Monoclinic Ti2MoTe6 from first principles

Ti2MoTe6 was derived from V2MoTe6 (C2/m) by replacing V by Ti.

We optimised the atoms and lattice with plane-wave r2SCAN+rVV10 in our DFT code, keeping the symmetry. We then ran the hybrid HSE06 (our DFT code) on the result. For comparison we relaxed it with rVV10 (our DFT code).

Computing times, on virtual CPUs of a shared AMD EPYC server
Method | k-points | One run
r2SCAN+rVV10 (our DFT code) | 9×5×9 | 1.8 min on 6 CPUs
r2SCAN+rVV10 (VASP) | 9×5×9 | not given
rVV10 (our DFT code) | 9×5×9 | 2.3 min on 2 CPUs
HSE06 (our DFT code) | 9×5×9 | 2.9 min on 16 CPUs
HSE06 (VASP) | 5×3×5 | not given
PBEsol+DMFT (w2dynamics) | 10×4×10 | not given
One run is the wall time to compute the 9-atom cell from scratch, at fixed geometry with those k-points, plus any analysis of its bands, orbitals and charges, which differs between methods. DMFT's k-points and times are for primitive cells, which can have fewer atoms, and one run covers its bands and all the iterations of its loop.

A machine-learned potential finds that this structure, once disturbed, distorts and gains at least 22 meV per atom. In a related crystal, the density of states at E_F still moved on a denser k-mesh. r2SCAN+rVV10 tends to overstate a metal's moments. HSE06 tends to make a metal's bands too wide and its moments too large, so a GGA is often nearer to measurement. The density of states is a broadened average over interpolated bands, and can be 20% or more from the value at the Fermi level itself. Bulk Ti2MoTe6 was computed with parallel spins. At its relaxed geometry under rVV10, one antiparallel start ends within 15 meV per magnetic atom, so the true order is left open. That test may not hold for r2SCAN+rVV10, which finds much larger moments.

{"space_group": "C2/m (No. 12)", "abc_angstrom": [17.589, 3.695, 8.173], "angles": [90, 110.95, 90], "sites": [["Ti", "4i", 0.6627, 0, 0.3249], ["Mo", "2a", 0, 0, 0], ["Te", "4i", 0.1673, 0, 0.0805], ["Te", "4i", 0.1673, 0, 0.5796], ["Te", "4i", 0.499, 0, 0.2517]]}

Method | Formation energy (eV/atom) | Spin moment per atom (μB) | Volume per atom (Å³) | Density of states at E_F (states/eV per atom)
r2SCAN+rVV10 | −0.585 | 0.20 | 27.56 | 0.35
HSE06 | n/a | 0.20 | n/a | 0.23
rVV10 | −0.414 | 0.11 | 27.88 | 0.69

It has no band gap in r2SCAN+rVV10, and the states at the Fermi level are mainly Ti d, Te p and Mo d. It has none in HSE06 either. Dynamical mean-field theory (PBEsol+DMFT in w2dynamics; U = 3.2 eV and J = 0.53 eV on Mo d; U = 3.7 eV and J = 0.57 eV on Ti d; a static U of 2 eV on Te p) describes the paramagnet at 600 K. Such results depend on U and J, and some true Mott insulators stay metals. The paramagnet is a metal whose quasiparticles are damped, so its mass enhancement is rough. It has a mass enhancement of 1.5 and unscreened d moments of up to 0.8 μB.